Crystal record: YGaO3 (Pcca)

This crystal was modelled from BiGaO3 (Pcca) by replacing Bi by Y.

How was it computed?
The geometry is from r2SCAN (our DFT code, 500 eV cutoff) under symmetry constraints. Single-point runs followed with the hybrid HSE06 (VASP). Values from PBEsol (our DFT code) follow a separate relaxation.

Computing times, on virtual CPUs of a shared AMD EPYC server
Method | k-points | One run
r2SCAN (our DFT code) | 4×4×2 | 39 s on 1 CPU
PBEsol (our DFT code) | 4×4×2 | 30 s on 1 CPU
r2SCAN+D3(BJ)-ATM (our DFT code) | 4×4×2 | 28 s on 1 CPU
HSE06 (VASP) | 2×3×1 | not given
N12-SX (VASP) | 2×3×1 | not given
One run is the wall time to compute the 20-atom cell from scratch, at fixed geometry with those k-points, plus any analysis of its bands, orbitals and charges, which differs between methods.

Where are the atoms?
The crystal is orthorhombic (Pcca). Its primitive cell in extended XYZ format, in Å:
20
Lattice="5.4543 0 0 0 5.1841 0 0 0 8.9284" pbc="T T T"
O 2.727 1.618 2.232
O 2.727 3.566 6.696
O 0 3.566 2.232
O 0 1.618 6.696
O 3.186 1.152 8.24
O 2.268 4.032 0.688
O 4.996 4.032 8.24
O 0.459 1.152 0.688
O 0.459 4.032 5.152
O 4.996 1.152 3.776
O 2.268 1.152 5.152
O 3.186 4.032 3.776
Ga 4.091 2.592 3.17
Ga 1.364 2.592 5.759
Ga 1.364 2.592 1.295
Ga 4.091 2.592 7.634
Y 4.091 0 1.083
Y 1.364 0 7.845
Y 1.364 0 3.381
Y 4.091 0 5.548

What does the calculation predict?
Band gap (eV): r2SCAN gives 4.25, HSE06 gives 5.28, PBEsol gives 3.50
Formation energy (eV/atom): r2SCAN gives −2.941, PBEsol gives −2.745
Volume per atom (Å³): r2SCAN gives 12.62, PBEsol gives 12.45
Mean static permittivity: r2SCAN gives 19.4, PBEsol gives 22.3

In r2SCAN the gap is direct; the valence edge is mainly O p; the conduction edge is mainly Y s, O s and Ga s.

What has been measured?
A sample of this composition has been made, with a cell that fits P63cm (Geller et al., 1975).

What is known of its stability?
At 0 K, r2SCAN finds no imaginary vibration at the zone centre, though PBEsol finds it unstable, with imaginary vibration at the zone centre (down to 38i cm⁻¹).